Hexagonal HgGaSSe from first principles

This crystal was modelled from InGaSSe (P-6m2; itself made from InSe by substitution) by replacing In by Hg.

Method
We optimised the atoms and lattice with plane-wave r2SCAN+D3(BJ) in our DFT code, keeping the symmetry. We then ran the hybrid HSE06 (our DFT code) and LDA (VASP) on the result. For comparison we relaxed it with rVV10 (our DFT code).

Computing times, on virtual CPUs of a shared Intel Xeon (Granite Rapids) server
Method | k-points | One run
r2SCAN+D3(BJ) (our DFT code) | 11×11×2 | 3.2 min on 1 CPU
r2SCAN+D3(BJ) (VASP) | 11×11×2 | not given
rVV10 (our DFT code) | 11×11×2 | 2 min on 1 CPU
LDA (VASP) | 11×11×2 | not given
HSE06 (our DFT code) | 6×6×1 | 64 s on 4 CPUs
One run is the wall time to compute the 8-atom cell from scratch, at fixed geometry with those k-points, plus any analysis of its bands, orbitals and charges, which differs between methods.

A machine-learned potential finds that this structure, once disturbed, distorts and gains at least 101 meV per atom. Spin-orbit coupling is left out of the properties listed below, though the crystal holds Hg. The formation energy's elemental references include the S8 molecule.

Structure
The crystal is hexagonal (P-6m2). Its primitive cell in extended XYZ format, in Å:
8
Lattice="4.0576 0 0 -2.0288 3.514 0 0 0 14.9366" pbc="T T T"
S 0 2.343 12.825
S 0 2.343 2.112
Ga 0 2.343 8.691
Ga 0 2.343 6.245
Se 0 0 5.243
Se 0 0 9.694
Hg 0 0 1.579
Hg 0 0 13.358

Hg has 3 S at 2.40 Å.

Properties
Property | Method and value
Band gap (eV) | r2SCAN+D3(BJ) gives 0.21, HSE06 gives 0.71, rVV10 gives 0.00, LDA gives 0.00
Formation energy (eV/atom) | r2SCAN+D3(BJ) gives −0.311, rVV10 gives −0.229
Volume per atom (Å³) | r2SCAN+D3(BJ) gives 26.62, rVV10 gives 27.74
Highest TO phonon at Γ (cm⁻¹) | rVV10 gives 252

The r2SCAN+D3(BJ) gap is so narrow that the bands may be crossed or inverted. Local-orbital LDA in the program SIESTA disagrees on the volume per atom, giving 24.61 Å³.

Stability
At 0 K, rVV10 finds a vibration that is very soft or unstable.